Relaxed structures: LiPt6Zn

In LiPt6Zn, every Zn atom was replaced by Mg or Cd. Each began in the structure of LiPt6Zn, and the atoms and the lattice relaxed within its symmetry.

LiPt6Mg (P4/mmm), held on the lattice of LiPt6Zn, relaxed in PBEsol (Quantum ESPRESSO):
{"group": "P4/mmm", "cell": {"a": 3.849, "c": 7.693}, "sites": [["Li", "1b", 0, 0, 0.5], ["Mg", "1a", 0, 0, 0], ["Pt", "1c", 0.5, 0.5, 0], ["Pt", "1d", 0.5, 0.5, 0.5], ["Pt", "4i", 0, 0.5, 0.2557]]}
